Relaxed structures from a DFT study of C on N's site in Si3N4 (P63/m); 2c (on the threefold axis) N site

They can include metastable forms, forms that only their symmetry keeps from distorting, and reference structures, such as a clean host or a free molecule. Many lattices were held, and may come from another functional.

A supercell with the defect (1 C, 47 N and 36 Si atoms, charge -1), relaxed in r2SCAN:
84
Lattice="3.8027 -6.5864 5.8111 -7.6053 0 5.8111 -3.8027 -6.5864 -5.8111" pbc="T T T"
N -2.787 -8.764 -2.173
N -6.217 -6.39 -2.173
N -2.419 -4.589 -2.19
N -1.015 -11.056 -0.734
Si -3.603 -9.26 -0.721
N -5.192 -8.562 -0.73
N -9.003 -6.802 -0.73
N -1.463 -6.765 -0.734
Si -6.222 -5.435 -0.726
Si -1.598 -5.054 -0.733
N -4.813 -4.425 -0.73
N -1.367 -1.955 -0.73
Si -0.202 -10.504 0.727
N -7.606 -8.782 0.719
C 0 -8.782 0.732
N -2.842 -8.735 0.725
Si -6.014 -8.109 0.732
Si -8.985 -7.74 0.732
Si -1.391 -7.746 0.727
N -6.192 -6.384 0.729
N -2.421 -4.587 0.725
Si -4.014 -3.911 0.721
N -3.803 -2.195 0.732
Si -2.212 -1.52 0.721
Si -2.429 -12.027 2.18
Si -5.399 -11.653 2.183
N -1.013 -11.06 2.188
N -3.809 -10.981 2.179
Si -3.601 -9.26 2.176
N -5.189 -8.559 2.189
N -9.007 -6.799 2.189
N -1.467 -6.766 2.188
Si -6.222 -5.435 2.183
Si 1.385 -5.425 2.176
Si -9.194 -5.074 2.176
Si -1.597 -5.056 2.181
N -7.599 -4.393 2.179
N -4.815 -4.418 2.177
N -0.001 -4.384 2.179
Si -7.384 -2.675 2.181
Si 0.212 -2.671 2.184
N -1.372 -1.961 2.178
N -6.228 -11.204 3.637
Si -0.214 -10.497 3.616
N -7.606 -8.782 3.608
N -2.766 -8.784 3.621
Si 1.592 -8.109 3.616
Si -1.379 -7.739 3.616
N -6.197 -6.377 3.637
N 1.38 -6.386 3.621
N -2.426 -4.593 3.638
Si -4.013 -3.907 3.63
N -6.569 -2.189 3.638
N -3.803 -2.195 3.617
Si -2.216 -1.521 3.63
Si -5.18 -1.158 3.63
Si -7.818 -10.497 3.651
N -0.001 -8.782 3.673
Si -6.014 -8.108 3.651
Si -8.985 -7.74 3.651
Si -5.39 -11.663 5.09
N -3.797 -10.981 5.084
Si -3.579 -9.262 5.078
N -5.129 -8.524 5.077
N -1.426 -6.792 5.081
Si -6.219 -5.423 5.089
Si 1.372 -5.442 5.078
Si -1.597 -5.067 5.085
N -7.605 -4.384 5.084
N -4.819 -4.396 5.08
N -0.007 -4.394 5.084
Si -7.393 -2.67 5.085
N -6.226 -11.266 6.536
N -2.762 -8.783 6.536
Si -6.014 -8.095 6.538
Si -1.38 -7.742 6.532
N 1.38 -6.389 6.536
N -6.144 -6.344 6.536
N -2.433 -4.619 6.541
Si -4.016 -3.911 6.543
N -6.587 -2.17 6.541
N -5.127 -8.52 7.999
N -1.419 -6.794 7.989
N -4.819 -4.4 8

A supercell with the defect (1 C, 119 N and 90 Si atoms, charge -1), relaxed in r2SCAN:
210
Lattice="0 -13.1728 0 -11.408 -6.5864 0 0 0 -14.5277" pbc="T T T"
N -10.028 -17.855 -13.801
N -6.566 -15.369 -13.801
Si -9.817 -14.682 -13.801
Si -5.184 -14.331 -13.801
N -2.422 -12.975 -13.801
N -9.944 -12.93 -13.801
N -6.237 -11.209 -13.801
Si -7.818 -10.497 -13.801
Si -0.201 -10.503 -13.801
N -10.392 -8.753 -13.801
N -7.605 -8.782 -13.801
C 0 -8.782 -13.801
N -2.844 -8.733 -13.801
Si -6.014 -8.109 -13.801
Si -8.984 -7.74 -13.801
Si -1.39 -7.747 -13.801
N -6.187 -6.383 -13.801
N -2.42 -4.588 -13.801
Si -4.01 -3.911 -13.801
N -3.803 -2.195 -13.802
Si -2.213 -1.518 -13.801
Si -9.193 -18.248 -12.353
Si -10.022 -12.01 -12.353
Si -3.602 -9.26 -12.353
Si -7.385 -15.848 -12.346
N -8.932 -15.109 -12.338
N -5.221 -13.382 -12.347
Si -2.427 -12.026 -12.346
Si -5.397 -11.656 -12.349
N -1.014 -11.056 -12.338
N -8.624 -10.978 -12.341
N -3.809 -10.981 -12.344
Si -11.199 -9.257 -12.349
N -5.194 -8.566 -12.341
N -8.998 -6.802 -12.341
N -1.463 -6.767 -12.338
Si -6.22 -5.433 -12.349
Si -1.596 -5.058 -12.346
N -7.599 -4.395 -12.344
N -4.814 -4.417 -12.347
N 0 -4.383 -12.344
N -1.373 -1.96 -12.347
N -10.028 -17.788 -10.898
N -6.567 -15.365 -10.887
Si -9.814 -14.694 -10.91
Si -5.183 -14.33 -10.894
N -10.003 -12.963 -10.898
N -2.418 -12.975 -10.887
N -6.233 -11.207 -10.893
Si -7.815 -10.496 -10.892
Si -0.213 -10.499 -10.91
N -10.391 -8.758 -10.893
N -7.605 -8.782 -10.878
N -2.785 -8.768 -10.898
N 0 -8.782 -10.855
Si -6.016 -8.106 -10.892
Si -8.985 -7.743 -10.892
Si -1.381 -7.739 -10.91
N -6.191 -6.381 -10.893
N -2.423 -4.591 -10.887
Si -4.012 -3.91 -10.894
N -3.803 -2.195 -10.894
Si -2.213 -1.52 -10.894
Si -9.198 -18.237 -9.447
Si -7.395 -15.847 -9.444
N -8.975 -15.136 -9.444
N -5.216 -13.379 -9.44
Si -10.029 -12.02 -9.447
Si -2.421 -12.018 -9.444
Si -5.394 -11.654 -9.443
N -8.625 -10.998 -9.44
N -3.804 -10.978 -9.438
N -1.016 -11.005 -9.444
Si -11.199 -9.261 -9.443
Si -3.589 -9.261 -9.447
N -5.176 -8.557 -9.44
N -9.015 -6.791 -9.44
N -1.417 -6.791 -9.444
Si -6.224 -5.43 -9.443
Si -1.592 -5.067 -9.444
N -7.604 -4.391 -9.438
N -4.819 -4.414 -9.44
N 0 -4.39 -9.438
N -1.373 -1.966 -9.44
N -10.033 -17.788 -7.99
N -6.586 -15.35 -7.988
Si -9.816 -14.693 -7.994
Si -5.186 -14.329 -7.99
N -10 -12.967 -7.99
N -2.396 -12.967 -7.988
N -6.231 -11.204 -7.989
Si -7.817 -10.499 -7.99
Si -0.211 -10.498 -7.994
N -10.389 -8.761 -7.989
N -7.605 -8.782 -7.986
N -2.783 -8.763 -7.99
N 0 -8.782 -7.982
Si -6.013 -8.106 -7.99
Si -8.987 -7.74 -7.99
Si -1.381 -7.741 -7.994
N -6.195 -6.381 -7.989
N -2.427 -4.615 -7.988
Si -4.011 -3.913 -7.99
N -3.803 -2.195 -7.989
Si -2.211 -1.517 -7.99
Si -9.198 -18.238 -6.538
Si -7.397 -15.846 -6.538
N -8.979 -15.14 -6.538
N -5.214 -13.379 -6.538
Si -10.028 -12.02 -6.538
Si -2.42 -12.016 -6.538
Si -5.394 -11.654 -6.538
N -8.625 -10.999 -6.537
N -3.803 -10.977 -6.538
N -1.017 -10.999 -6.537
Si -11.198 -9.261 -6.538
Si -3.59 -9.261 -6.538
N -5.176 -8.556 -6.538
N -9.016 -6.791 -6.537
N -1.412 -6.793 -6.537
Si -6.224 -5.431 -6.538
Si -1.592 -5.069 -6.538
N -7.605 -4.391 -6.538
N -4.82 -4.412 -6.537
N 0 -4.391 -6.538
N -1.374 -1.968 -6.538
N -10.033 -17.788 -5.085
N -6.586 -15.35 -5.087
Si -9.816 -14.693 -5.081
Si -5.186 -14.329 -5.085
N -10 -12.967 -5.085
N -2.396 -12.967 -5.087
N -6.231 -11.204 -5.086
Si -7.817 -10.499 -5.085
Si -0.211 -10.498 -5.081
N -10.389 -8.761 -5.086
N -7.605 -8.782 -5.089
N -2.783 -8.763 -5.085
N 0 -8.782 -5.092
Si -6.013 -8.106 -5.085
Si -8.987 -7.74 -5.085
Si -1.381 -7.741 -5.081
N -6.195 -6.381 -5.086
N -2.427 -4.615 -5.087
Si -4.011 -3.913 -5.085
N -3.803 -2.195 -5.086
Si -2.211 -1.517 -5.085
Si -9.198 -18.237 -3.628
Si -7.395 -15.847 -3.631
N -8.975 -15.136 -3.631
N -5.216 -13.379 -3.635
Si -10.029 -12.02 -3.628
Si -2.421 -12.018 -3.631
Si -5.394 -11.654 -3.632
N -8.625 -10.998 -3.635
N -3.804 -10.978 -3.637
N -1.016 -11.005 -3.631
Si -11.199 -9.261 -3.632
Si -3.589 -9.261 -3.628
N -5.176 -8.557 -3.635
N -9.015 -6.791 -3.635
N -1.417 -6.791 -3.631
Si -6.224 -5.43 -3.632
Si -1.592 -5.067 -3.631
N -7.604 -4.391 -3.637
N -4.819 -4.414 -3.635
N 0 -4.39 -3.637
N -1.373 -1.966 -3.635
N -10.028 -17.788 -2.177
N -6.567 -15.365 -2.188
Si -9.814 -14.694 -2.165
Si -5.183 -14.33 -2.181
N -10.003 -12.963 -2.177
N -2.418 -12.975 -2.188
N -6.233 -11.207 -2.182
Si -7.815 -10.496 -2.183
Si -0.213 -10.499 -2.165
N -10.391 -8.758 -2.182
N -7.605 -8.782 -2.197
N -2.785 -8.768 -2.177
N 0 -8.782 -2.219
Si -6.016 -8.106 -2.183
Si -8.985 -7.744 -2.183
Si -1.381 -7.739 -2.165
N -6.191 -6.381 -2.182
N -2.423 -4.591 -2.188
Si -4.012 -3.91 -2.181
N -3.803 -2.195 -2.181
Si -2.213 -1.52 -2.181
Si -9.193 -18.248 -0.722
Si -7.385 -15.848 -0.729
N -8.932 -15.109 -0.737
N -5.221 -13.382 -0.728
Si -10.022 -12.01 -0.722
Si -2.427 -12.026 -0.729
Si -5.397 -11.656 -0.726
N -1.014 -11.056 -0.737
N -8.624 -10.978 -0.734
N -3.809 -10.981 -0.73
Si -11.199 -9.257 -0.727
Si -3.602 -9.26 -0.722
N -5.194 -8.566 -0.734
N -8.998 -6.802 -0.734
N -1.463 -6.767 -0.737
Si -6.22 -5.433 -0.727
Si -1.596 -5.058 -0.729
N -7.599 -4.395 -0.73
N -4.814 -4.417 -0.728
N 0 -4.383 -0.73
N -1.373 -1.96 -0.728

A supercell with the defect (1 C, 47 N and 36 Si atoms, charge -1), relaxed in HSE06:
84
Lattice="3.7991 -6.5802 5.8041 -7.5982 0 5.8041 -3.7991 -6.5802 -5.8041" pbc="T T T"
N -2.783 -8.755 -2.171
N -6.212 -6.386 -2.171
N -2.417 -4.584 -2.188
N -1.016 -11.047 -0.733
Si -3.597 -9.252 -0.721
N -5.186 -8.555 -0.73
N -8.993 -6.794 -0.73
N -1.461 -6.757 -0.733
Si -6.217 -5.432 -0.726
Si -1.597 -5.047 -0.733
N -4.81 -4.421 -0.73
N -1.364 -1.955 -0.73
Si -0.204 -10.496 0.726
N -7.598 -8.774 0.718
C 0 -8.774 0.732
N -2.839 -8.725 0.724
Si -6.007 -8.103 0.731
Si -8.974 -7.731 0.731
Si -1.39 -7.736 0.726
N -6.186 -6.379 0.728
N -2.42 -4.581 0.723
Si -4.012 -3.906 0.72
N -3.799 -2.193 0.731
Si -2.209 -1.522 0.72
Si -2.428 -12.018 2.178
Si -5.394 -11.64 2.18
N -1.014 -11.051 2.185
N -3.805 -10.971 2.176
Si -3.595 -9.252 2.173
N -5.182 -8.553 2.187
N -8.997 -6.792 2.187
N -1.465 -6.757 2.185
Si -6.218 -5.431 2.18
Si 1.383 -5.421 2.173
Si -9.186 -5.068 2.173
Si -1.596 -5.049 2.178
N -7.592 -4.389 2.176
N -4.812 -4.415 2.174
N -0.001 -4.38 2.176
Si -7.373 -2.673 2.178
Si 0.214 -2.669 2.181
N -1.369 -1.96 2.174
N -6.223 -11.193 3.633
Si -7.812 -10.487 3.647
Si -0.216 -10.487 3.61
N -7.598 -8.774 3.603
N -2.761 -8.775 3.616
Si -6.008 -8.102 3.647
Si 1.591 -8.104 3.61
Si -8.974 -7.732 3.647
Si -1.375 -7.73 3.61
N -6.191 -6.373 3.633
N 1.379 -6.382 3.616
N -2.425 -4.588 3.633
Si -4.011 -3.903 3.625
N -6.56 -2.186 3.633
N -3.799 -2.193 3.612
Si -2.213 -1.523 3.625
Si -5.173 -1.155 3.625
N 0 -8.774 3.668
Si -5.385 -11.65 5.083
N -3.793 -10.971 5.078
Si -3.572 -9.254 5.071
N -5.121 -8.517 5.071
N -1.424 -6.784 5.074
Si -6.214 -5.419 5.083
Si 1.37 -5.44 5.071
Si -1.596 -5.06 5.078
N -7.598 -4.38 5.078
N -4.816 -4.392 5.074
N -0.006 -4.39 5.078
Si -7.384 -2.668 5.079
N -6.221 -11.256 6.528
N -2.757 -8.774 6.528
Si -6.005 -8.089 6.53
Si -1.377 -7.733 6.524
N 1.378 -6.386 6.528
N -6.137 -6.34 6.528
N -2.432 -4.614 6.532
Si -4.014 -3.906 6.535
N -6.579 -2.168 6.532
N -5.119 -8.513 7.989
N -1.417 -6.786 7.978
N -4.816 -4.396 7.991

A supercell with the defect (1 C, 47 N and 36 Si atoms, charge -1), relaxed in PBEsol:
84
Lattice="3.8129 -6.6042 5.8211 -7.6259 0 5.8211 -3.8129 -6.6042 -5.8211" pbc="T T T"
N -2.782 -8.786 -2.177
N -6.24 -6.419 -2.178
N -2.432 -4.59 -2.195
N -1.029 -11.091 -0.734
Si -3.6 -9.288 -0.723
N -5.199 -8.595 -0.732
N -9.022 -6.809 -0.732
N -1.464 -6.772 -0.734
Si -6.246 -5.461 -0.728
Si -1.606 -5.054 -0.735
N -4.836 -4.441 -0.733
N -1.362 -1.968 -0.733
Si -0.214 -10.534 0.729
N -7.626 -8.806 0.719
N -2.841 -8.754 0.726
C 0 -8.806 0.735
Si -6.025 -8.144 0.733
Si -9 -7.75 0.733
Si -1.389 -7.756 0.729
N -6.212 -6.413 0.73
N -2.434 -4.587 0.725
Si -4.038 -3.919 0.722
N -3.813 -2.201 0.734
Si -2.213 -1.538 0.722
Si -2.445 -12.071 2.184
Si -5.418 -11.672 2.187
N -1.026 -11.095 2.19
N -3.819 -11.011 2.183
Si -3.598 -9.288 2.18
N -5.195 -8.592 2.194
N -9.026 -6.807 2.194
N -1.469 -6.772 2.19
Si -6.247 -5.46 2.187
Si 1.381 -5.449 2.18
Si -9.222 -5.076 2.18
Si -1.606 -5.056 2.184
N -7.619 -4.406 2.183
N -4.839 -4.434 2.18
N -0.001 -4.396 2.183
Si -7.389 -2.685 2.184
Si 0.226 -2.68 2.187
N -1.367 -1.974 2.181
N -6.252 -11.225 3.644
Si -0.228 -10.523 3.62
N -7.626 -8.806 3.613
N -2.759 -8.807 3.626
Si 1.601 -8.144 3.62
Si -1.373 -7.75 3.62
N -6.218 -6.406 3.644
N 1.378 -6.415 3.626
N -2.44 -4.595 3.644
Si -4.037 -3.915 3.635
N -6.573 -2.193 3.644
N -3.813 -2.201 3.621
Si -2.217 -1.539 3.635
Si -5.185 -1.151 3.636
Si -7.851 -10.523 3.659
N 0 -8.806 3.683
Si -6.026 -8.142 3.659
Si -9 -7.752 3.659
Si -5.408 -11.682 5.098
N -3.807 -11.011 5.093
Si -3.574 -9.29 5.086
N -5.133 -8.554 5.087
N -1.427 -6.8 5.088
Si 1.367 -5.468 5.086
Si -6.244 -5.446 5.098
Si -1.606 -5.069 5.093
N -7.625 -4.395 5.092
N -4.844 -4.409 5.089
N -0.007 -4.406 5.093
Si -7.4 -2.679 5.093
N -6.25 -11.29 6.547
N -2.756 -8.806 6.547
Si -6.022 -8.127 6.55
Si -1.375 -7.752 6.543
N -6.162 -6.371 6.547
N 1.377 -6.419 6.547
N -2.447 -4.622 6.551
Si -4.04 -3.919 6.554
N -6.592 -2.173 6.552
N -5.131 -8.55 8.011
N -1.42 -6.801 8.002
N -4.843 -4.413 8.015
